Relaxed structures: CaSnO3

In CaSnO3, one O atom in 24 (next to 2 Ca and 2 Sn) was replaced by P, S or Se. All runs used one cell of 40 atoms, in which the atoms and the lattice relaxed.

CaSnO3 (Pnma), relaxed in HSE06:
{"group": "Pnma", "cell": {"a": 5.674, "b": 7.888, "c": 5.51}, "sites": [["Ca", "4c", 0.0521, 0.25, 0.4862], ["O", "4c", 0.0383, 0.75, 0.1024], ["O", "8d", 0.2019, 0.5538, 0.6987], ["Sn", "4a", 0, 0, 0]]}

CaSnO3 (Pnma), relaxed in PBEsol:
{"group": "Pnma", "cell": {"a": 5.687, "b": 7.891, "c": 5.506}, "sites": [["Ca", "4c", 0.055, 0.25, 0.4848], ["O", "4c", 0.0422, 0.75, 0.1081], ["O", "8d", 0.2002, 0.5567, 0.6965], ["Sn", "4a", 0, 0, 0]]}

CaSnO3 (Pnma), relaxed in r2SCAN+D3(BJ):
{"group": "Pnma", "cell": {"a": 5.669, "b": 7.868, "c": 5.494}, "sites": [["Ca", "4c", 0.0539, 0.25, 0.4857], ["O", "4c", 0.0387, 0.75, 0.1042], ["O", "8d", 0.2009, 0.5545, 0.6973], ["Sn", "4a", 0, 0, 0]]}

P substituting for O (next to 2 Ca and 2 Sn) in CaSnO3 (Pnma), 1 in 24, spin-polarized, relaxed in HSE06:
40
Lattice="-5.6934 0 -5.5884 5.6719 0 -5.5663 -0.0107 -8.0817 -5.5773" pbc="T T T"
O -1.183 -7.697 -15.044
Ca 0.158 -6.061 -14.111
O -0.219 -6.061 -11.774
Sn -0.002 -4.035 -11.185
Ca -2.575 -6.061 -11.09
O 0.203 -2.031 -10.589
Ca 3.189 -6.061 -10.478
O -4.055 -7.686 -10.09
O -4.055 -4.437 -10.09
O 1.645 -7.676 -9.989
O 1.645 -4.446 -9.989
O -1.171 -7.67 -9.553
O -1.171 -4.453 -9.553
O 4.51 -4.425 -9.455
O 3.04 -2.071 -8.992
O -2.643 -1.97 -9.003
Ca 0.238 -6.061 -8.455
Sn -2.872 -3.882 -8.453
Sn 2.811 -0.158 -8.442
Sn 2.804 -4.007 -8.325
Ca -0.289 -2.038 -8.316
Sn -2.879 -0.034 -8.336
O 2.652 -6.061 -7.9
P -2.932 -6.061 -7.449
O 1.133 -3.622 -7.259
O -4.544 -3.469 -7.247
O 1.139 -0.572 -7.236
O -1.616 -3.397 -6.778
O 4.067 -0.644 -6.766
O 3.957 -3.652 -6.685
O -1.726 -0.389 -6.696
O -0.259 -6.061 -6.092
Ca -3.155 -2.017 -5.699
Ca 2.528 -2.024 -5.688
Sn -0.046 -3.994 -5.61
Sn 0.008 -0.005 -5.608
Sn 5.637 -0.047 -5.599
O 0.214 -2.01 -5.011
Ca -0.278 -2.002 -2.738
O 1.143 -0.419 -1.682

P substituting for O (next to 2 Ca and 2 Sn) in CaSnO3 (Pnma), 1 in 24, spin-polarized, relaxed in PBEsol:
40
Lattice="-5.7008 0 -5.5881 5.683 0 -5.5697 -0.0089 -8.0759 -5.5789" pbc="T T T"
O -1.161 -7.683 -15.018
Ca 0.208 -6.057 -14.133
O -0.225 -6.057 -11.819
Sn 0.004 -4.036 -11.192
Ca -2.553 -6.057 -11.098
O 0.23 -2.03 -10.562
Ca 3.219 -6.057 -10.455
O -4.059 -7.635 -10.104
O -4.059 -4.479 -10.104
O 1.666 -7.653 -10.005
O 1.666 -4.46 -10.005
O -1.16 -7.63 -9.553
O -1.16 -4.484 -9.553
O 4.54 -4.431 -9.43
O 3.072 -2.064 -9.027
O -2.62 -1.974 -9.036
Ca 0.247 -6.057 -8.461
Sn -2.871 -3.892 -8.461
Sn 2.82 -0.146 -8.452
Sn 2.807 -3.999 -8.322
Ca -0.303 -2.027 -8.316
Sn -2.885 -0.039 -8.332
O 2.628 -6.057 -7.877
P -2.928 -6.057 -7.41
O 1.116 -3.594 -7.277
O -4.554 -3.445 -7.256
O 1.138 -0.593 -7.247
O -1.625 -3.366 -6.772
O 4.067 -0.671 -6.763
O 3.944 -3.634 -6.662
O -1.748 -0.404 -6.671
O -0.31 -6.057 -6.127
Ca -3.174 -2.021 -5.706
Ca 2.518 -2.017 -5.697
Sn -0.05 -3.987 -5.61
Sn 5.642 -0.051 -5.601
Sn 0.013 -0.002 -5.613
O 0.238 -2.008 -4.983
Ca -0.294 -2.011 -2.737
O 1.125 -0.444 -1.698

P substituting for O (next to 2 Ca and 2 Sn) in CaSnO3 (Pnma), 1 in 24, spin-polarized, relaxed in r2SCAN:
40
Lattice="-5.7025 0 -5.5924 5.681 0 -5.5702 -0.0108 -8.0878 -5.5813" pbc="T T T"
O -1.176 -7.706 -15.043
Ca 0.173 -6.066 -14.125
O -0.224 -6.066 -11.79
Sn -0.002 -4.04 -11.194
Ca -2.574 -6.066 -11.102
O 0.205 -2.034 -10.591
Ca 3.207 -6.066 -10.482
O -4.057 -7.687 -10.105
O -4.057 -4.444 -10.105
O 1.655 -7.679 -10.005
O 1.655 -4.453 -10.005
O -1.167 -7.672 -9.553
O -1.167 -4.46 -9.553
O 4.526 -4.425 -9.451
O 3.047 -2.073 -9.004
O -2.645 -1.971 -9.015
Ca 0.242 -6.066 -8.459
Sn -2.877 -3.888 -8.458
Sn 2.815 -0.156 -8.447
Sn 2.807 -4.009 -8.33
Ca -0.298 -2.036 -8.324
Sn -2.885 -0.035 -8.341
O 2.653 -6.066 -7.901
P -2.937 -6.066 -7.448
O 1.126 -3.623 -7.272
O -4.555 -3.465 -7.257
O 1.136 -0.578 -7.246
O -1.623 -3.391 -6.778
O 4.069 -0.653 -6.767
O 3.956 -3.653 -6.681
O -1.736 -0.391 -6.692
O -0.264 -6.066 -6.097
Ca -3.167 -2.017 -5.702
Ca 2.525 -2.027 -5.691
Sn -0.047 -3.994 -5.613
Sn 0.008 -0.004 -5.612
Sn 5.645 -0.049 -5.602
O 0.216 -2.01 -5.01
Ca -0.287 -2.008 -2.742
O 1.136 -0.421 -1.691

P substituting for O (next to 2 Ca and 2 Sn) in CaSnO3 (Pnma), 1 in 24, spin-polarized, relaxed in r2SCAN+D3(BJ):
40
Lattice="-5.6856 0 -5.5729 5.6639 0 -5.5506 -0.0108 -8.0588 -5.5617" pbc="T T T"
O -1.167 -7.682 -14.984
Ca 0.182 -6.044 -14.078
O -0.223 -6.044 -11.754
Sn -0.002 -4.027 -11.155
Ca -2.564 -6.044 -11.065
O 0.204 -2.027 -10.552
Ca 3.204 -6.044 -10.441
O -4.041 -7.657 -10.075
O -4.041 -4.431 -10.075
O 1.654 -7.651 -9.975
O 1.654 -4.437 -9.975
O -1.161 -7.641 -9.515
O -1.161 -4.447 -9.515
O 4.519 -4.406 -9.411
O 3.038 -2.065 -8.976
O -2.637 -1.964 -8.987
Ca 0.243 -6.044 -8.426
Sn -2.868 -3.876 -8.429
Sn 2.806 -0.153 -8.418
Sn 2.798 -3.994 -8.3
Ca -0.301 -2.028 -8.296
Sn -2.877 -0.036 -8.311
O 2.644 -6.044 -7.871
P -2.929 -6.044 -7.414
O 1.117 -3.61 -7.251
O -4.545 -3.453 -7.236
O 1.13 -0.577 -7.225
O -1.623 -3.378 -6.752
O 3.94 -3.64 -6.652
O 4.052 -0.652 -6.741
O -1.734 -0.39 -6.663
O -0.266 -6.044 -6.075
Ca -3.161 -2.01 -5.682
Ca 2.514 -2.019 -5.671
Sn -0.048 -3.979 -5.593
Sn 0.009 -0.003 -5.594
Sn 5.626 -0.05 -5.582
O 0.215 -2.002 -4.991
Ca -0.29 -2.001 -2.734
O 1.127 -0.419 -1.689

S substituting for O (next to 2 Ca and 2 Sn) in CaSnO3 (Pnma), 1 in 24, relaxed in HSE06:
40
Lattice="-5.6692 0 -5.5578 5.6553 0 -5.5434 -0.007 -8.1022 -5.5506" pbc="T T T"
O -1.176 -7.684 -14.994
Ca 0.116 -6.077 -13.96
O -0.27 -6.077 -11.653
Sn 0.002 -4.043 -11.119
Ca -2.589 -6.077 -11.014
Ca 3.185 -6.077 -10.599
O 0.205 -2.032 -10.54
O -3.988 -7.752 -10.032
O 1.653 -7.672 -9.968
O 1.653 -4.481 -9.968
O -3.988 -4.402 -10.032
O -1.16 -7.732 -9.473
O -1.16 -4.422 -9.473
O 4.493 -4.469 -9.436
O -2.622 -1.946 -8.95
O 3.04 -2.105 -8.943
Ca 0.177 -6.077 -8.383
Sn -2.845 -3.861 -8.392
Sn 2.817 -0.19 -8.385
Sn 2.798 -4.048 -8.305
Ca -0.282 -2.04 -8.262
O 2.642 -6.077 -7.835
S -2.995 -6.077 -7.564
O 1.136 -3.631 -7.225
O -4.505 -3.479 -7.208
O 1.157 -0.572 -7.201
O 3.973 -3.648 -6.679
O -1.624 -3.443 -6.728
O 4.038 -0.608 -6.721
O -1.69 -0.403 -6.686
O -0.179 -6.077 -6.035
Ca -3.132 -2.002 -5.667
Ca 2.53 -2.049 -5.66
Sn -0.022 -4.014 -5.569
Sn 0.009 -0.008 -5.569
Sn 5.64 -0.038 -5.562
O 0.212 -2.019 -4.99
Sn 2.805 -0.003 -2.754
Ca -0.275 -2.011 -2.711
O 1.143 -0.42 -1.675

S substituting for O (next to 2 Ca and 2 Sn) in CaSnO3 (Pnma), 1 in 24, relaxed in PBEsol:
40
Lattice="-5.6861 0 -5.5578 5.667 0 -5.5382 -0.0095 -8.0974 -5.548" pbc="T T T"
O -1.173 -7.667 -14.965
Ca 0.149 -6.073 -13.986
O -0.294 -6.073 -11.695
Sn -0.003 -4.047 -11.117
Ca -2.58 -6.073 -11.006
Ca 3.212 -6.073 -10.579
O 0.222 -2.033 -10.505
O -4.003 -7.709 -10.036
O 1.664 -7.645 -9.973
O 1.664 -4.501 -9.973
O -4.003 -4.438 -10.036
O -1.162 -7.684 -9.464
O -1.162 -4.462 -9.464
O 4.513 -4.479 -9.407
O 3.069 -2.101 -8.971
O -2.607 -1.947 -8.981
Ca 0.193 -6.073 -8.379
Sn -2.854 -3.865 -8.394
Sn 2.822 -0.184 -8.385
Sn 2.798 -4.044 -8.295
Ca -0.304 -2.027 -8.251
O 2.611 -6.073 -7.797
S -3.021 -6.073 -7.528
O 1.12 -3.6 -7.236
O -4.524 -3.455 -7.214
O 1.152 -0.594 -7.204
O 3.963 -3.621 -6.655
O -1.638 -3.418 -6.718
O 4.038 -0.631 -6.709
O -1.713 -0.427 -6.665
O -0.208 -6.073 -6.052
Ca -3.16 -2.009 -5.674
Ca 2.517 -2.04 -5.664
Sn -0.028 -4.008 -5.566
Sn 0.007 -0.001 -5.569
Sn 5.649 -0.041 -5.556
O 0.232 -2.015 -4.957
Ca -0.295 -2.022 -2.703
Sn 2.808 -0.005 -2.747
O 1.129 -0.449 -1.688

S substituting for O (next to 2 Ca and 2 Sn) in CaSnO3 (Pnma), 1 in 24, relaxed in r2SCAN:
40
Lattice="-5.6798 0 -5.5624 5.6639 0 -5.546 -0.008 -8.1089 -5.5542" pbc="T T T"
O -1.174 -7.693 -14.993
Ca 0.132 -6.082 -13.978
O -0.276 -6.082 -11.671
Sn -0.001 -4.048 -11.128
Ca -2.591 -6.082 -11.025
Ca 3.2 -6.082 -10.6
O 0.206 -2.034 -10.543
O -3.995 -7.751 -10.042
O 1.66 -7.676 -9.982
O 1.66 -4.487 -9.982
O -3.995 -4.412 -10.042
O -1.159 -7.733 -9.474
O -1.159 -4.43 -9.474
O 4.506 -4.47 -9.431
O 3.046 -2.107 -8.954
O -2.626 -1.947 -8.963
Ca 0.183 -6.082 -8.387
Sn -2.852 -3.865 -8.398
Sn 2.82 -0.189 -8.39
Sn 2.8 -4.051 -8.309
Ca -0.292 -2.038 -8.269
O 2.639 -6.082 -7.837
S -2.993 -6.082 -7.561
O 1.129 -3.631 -7.237
O -4.519 -3.477 -7.219
O 1.153 -0.577 -7.21
O 3.97 -3.648 -6.674
O -1.633 -3.44 -6.728
O 4.039 -0.615 -6.72
O -1.702 -0.406 -6.682
O -0.179 -6.082 -6.037
Ca -3.146 -2.006 -5.672
Ca 2.526 -2.049 -5.663
Sn -0.024 -4.015 -5.572
Sn 0.007 -0.006 -5.574
Sn 5.648 -0.039 -5.564
O 0.214 -2.02 -4.988
Sn 2.808 -0.004 -2.755
Ca -0.284 -2.016 -2.715
O 1.137 -0.423 -1.682

S substituting for O (next to 2 Ca and 2 Sn) in CaSnO3 (Pnma), 1 in 24, relaxed in r2SCAN+D3(BJ):
40
Lattice="-5.6641 0 -5.5432 5.6476 0 -5.5261 -0.0083 -8.0798 -5.5346" pbc="T T T"
O -1.167 -7.667 -14.934
Ca 0.146 -6.06 -13.938
O -0.275 -6.06 -11.639
Sn -0.002 -4.036 -11.091
Ca -2.581 -6.06 -10.986
Ca 3.195 -6.06 -10.558
O 0.205 -2.028 -10.503
O -3.984 -7.717 -10.008
O 1.658 -7.648 -9.951
O 1.658 -4.472 -9.951
O -3.984 -4.403 -10.008
O -1.154 -7.701 -9.439
O 4.497 -4.452 -9.391
O -1.154 -4.419 -9.439
O 3.037 -2.1 -8.927
O -2.619 -1.94 -8.936
Ca 0.183 -6.06 -8.355
Sn -2.844 -3.853 -8.37
Sn 2.812 -0.187 -8.361
Sn 2.791 -4.036 -8.279
Ca -0.295 -2.029 -8.24
O 2.627 -6.06 -7.804
S -2.978 -6.06 -7.529
O 1.121 -3.616 -7.214
O -4.509 -3.465 -7.198
O 1.146 -0.574 -7.189
O -1.632 -3.427 -6.702
O 4.024 -0.613 -6.693
O -1.702 -0.407 -6.654
O 3.954 -3.633 -6.645
O -0.179 -6.06 -6.014
Ca -3.141 -2.001 -5.653
Sn -0.026 -4 -5.552
Ca 2.515 -2.039 -5.644
Sn 0.007 -0.004 -5.556
Sn 5.63 -0.04 -5.544
O 0.213 -2.012 -4.968
Ca -0.287 -2.011 -2.706
Sn 2.799 -0.004 -2.744
O 1.129 -0.424 -1.68

Se substituting for O (next to 2 Ca and 2 Sn) in CaSnO3 (Pnma), 1 in 24, relaxed in HSE06:
40
Lattice="-5.664 0 -5.5746 5.6597 0 -5.5699 -0.0022 -8.1743 -5.5722" pbc="T T T"
O -1.161 -7.758 -15.096
Ca -0.312 -6.129 -13.767
O -0.31 -6.129 -11.521
Sn 0.022 -4.047 -11.131
Ca -2.618 -6.129 -10.993
Ca 3.225 -6.129 -10.673
O 0.207 -2.05 -10.577
O -3.89 -7.967 -10.181
O -3.89 -4.29 -10.181
O 1.661 -7.697 -9.997
O 1.661 -4.561 -9.997
O -1.142 -7.839 -9.476
O 4.503 -4.499 -9.522
O -1.142 -4.419 -9.476
O 3.057 -2.145 -8.99
O -2.605 -1.938 -8.992
Ca 0.206 -6.129 -8.479
Sn 2.802 -4.07 -8.368
Sn -2.843 -3.849 -8.433
Sn 2.819 -0.234 -8.43
Ca -0.27 -2.058 -8.288
O 2.803 -6.129 -7.89
Se -3.273 -6.129 -7.628
O 1.147 -3.682 -7.287
O -4.473 -3.442 -7.194
O 1.189 -0.641 -7.192
O 4.037 -3.706 -6.77
O -1.606 -3.46 -6.757
O 4.055 -0.623 -6.755
O -1.625 -0.377 -6.772
O -0.158 -6.129 -6.108
Ca 2.553 -2.117 -5.7
Ca -3.109 -1.966 -5.702
Sn 0 -4.049 -5.607
Sn 0.024 -0.036 -5.559
O 0.209 -2.033 -5.005
Sn 2.804 -0.013 -2.796
Ca -0.267 -2.025 -2.716
O 1.149 -0.401 -1.715
Sn 0.003 -0.034 -0.034

Se substituting for O (next to 2 Ca and 2 Sn) in CaSnO3 (Pnma), 1 in 24, relaxed in PBEsol:
40
Lattice="-5.6783 0 -5.5749 5.6762 0 -5.5724 -0.0011 -8.1678 -5.5736" pbc="T T T"
O -1.152 -7.739 -15.09
Ca -0.355 -6.124 -13.747
O -0.326 -6.124 -11.522
Sn 0.027 -4.041 -11.126
Ca -2.6 -6.124 -10.977
Ca 3.26 -6.124 -10.691
O 0.235 -2.048 -10.545
O -3.871 -7.953 -10.218
O -3.871 -4.295 -10.218
O 1.678 -7.656 -10.008
O 1.678 -4.591 -10.008
O -1.138 -7.795 -9.463
O -1.138 -4.453 -9.463
O 4.526 -4.509 -9.515
O 3.093 -2.139 -9.026
O -2.584 -1.941 -9.027
Ca 0.239 -6.124 -8.493
Sn 2.806 -4.061 -8.374
Sn -2.85 -3.854 -8.435
Sn 2.827 -0.226 -8.433
Ca -0.287 -2.044 -8.28
O 2.812 -6.124 -7.857
Se -3.349 -6.124 -7.609
O 1.132 -3.656 -7.311
O -4.485 -3.412 -7.193
O 1.192 -0.668 -7.191
O 4.049 -3.679 -6.769
O -1.628 -0.401 -6.771
O -1.618 -3.437 -6.746
O 4.06 -0.643 -6.745
O -0.188 -6.124 -6.147
Ca 2.55 -2.124 -5.71
Ca -3.128 -1.956 -5.711
Sn 0.003 -4.048 -5.61
Sn 0.028 -0.039 -5.552
O 0.236 -2.032 -4.971
Sn 2.807 -0.018 -2.8
Ca -0.286 -2.035 -2.706
O 1.133 -0.424 -1.738
Sn 0.004 -0.031 -0.036

Se substituting for O (next to 2 Ca and 2 Sn) in CaSnO3 (Pnma), 1 in 24, relaxed in r2SCAN:
40
Lattice="-5.6709 0 -5.5796 5.6665 0 -5.5747 -0.0022 -8.1828 -5.5772" pbc="T T T"
O -1.155 -7.77 -15.1
Ca -0.292 -6.135 -13.783
O -0.314 -6.135 -11.535
Sn 0.02 -4.052 -11.141
Ca -2.621 -6.135 -11.009
Ca 3.24 -6.135 -10.677
O 0.211 -2.052 -10.582
O -3.891 -7.971 -10.195
O -3.891 -4.299 -10.195
O 1.669 -7.701 -10.014
O 1.669 -4.569 -10.014
O -1.14 -7.845 -9.478
O 4.516 -4.5 -9.52
O -1.14 -4.425 -9.478
O 3.061 -2.147 -9.004
O -2.607 -1.94 -9.007
Ca 0.213 -6.135 -8.485
Sn 2.804 -4.074 -8.375
Sn -2.85 -3.853 -8.441
Sn 2.819 -0.234 -8.438
Ca -0.278 -2.058 -8.298
O 2.804 -6.135 -7.894
Se -3.261 -6.135 -7.625
O 1.139 -3.684 -7.301
O -4.485 -3.44 -7.206
O 1.184 -0.647 -7.203
O 4.034 -3.706 -6.768
O -1.615 -3.458 -6.758
O 4.054 -0.63 -6.756
O -1.635 -0.382 -6.77
O -0.157 -6.135 -6.112
Ca 2.55 -2.117 -5.706
Ca -3.119 -1.97 -5.708
Sn -0.001 -4.052 -5.612
Sn 0.023 -0.036 -5.564
O 0.213 -2.035 -5.005
Sn 2.807 -0.013 -2.798
Ca -0.276 -2.03 -2.721
O 1.141 -0.403 -1.724
Sn 0.001 -0.035 -0.035

Se substituting for O (next to 2 Ca and 2 Sn) in CaSnO3 (Pnma), 1 in 24, relaxed in r2SCAN+D3(BJ):
40
Lattice="-5.654 0 -5.5614 5.6487 0 -5.5556 -0.0027 -8.1528 -5.5585" pbc="T T T"
O -1.147 -7.745 -15.042
Ca -0.273 -6.113 -13.745
O -0.312 -6.113 -11.502
Sn 0.019 -4.039 -11.105
Ca -2.611 -6.113 -10.976
Ca 3.236 -6.113 -10.634
O 0.21 -2.044 -10.545
O -3.881 -7.934 -10.162
O -3.881 -4.291 -10.162
O 1.668 -7.674 -9.985
O 1.668 -4.551 -9.985
O 4.507 -4.48 -9.481
O -1.134 -7.812 -9.444
O -1.134 -4.413 -9.444
O 3.051 -2.139 -8.978
O -2.601 -1.933 -8.981
Ca 0.214 -6.113 -8.453
Sn -2.842 -3.841 -8.414
Sn 2.809 -0.231 -8.411
Sn 2.795 -4.059 -8.345
Ca -0.282 -2.049 -8.273
O 2.793 -6.113 -7.866
Se -3.241 -6.113 -7.589
O 1.129 -3.67 -7.28
O -4.477 -3.43 -7.188
O 1.174 -0.643 -7.185
O 4.015 -3.689 -6.738
O -1.615 -3.445 -6.733
O 4.036 -0.627 -6.73
O -1.637 -0.383 -6.741
O -0.157 -6.113 -6.09
Ca 2.539 -2.106 -5.687
Ca -3.113 -1.966 -5.69
Sn -0.003 -4.036 -5.594
Sn 0.022 -0.034 -5.547
O 0.213 -2.028 -4.987
Sn 2.798 -0.013 -2.787
Ca -0.279 -2.023 -2.714
O 1.132 -0.402 -1.722
Sn 0 -0.036 -0.035
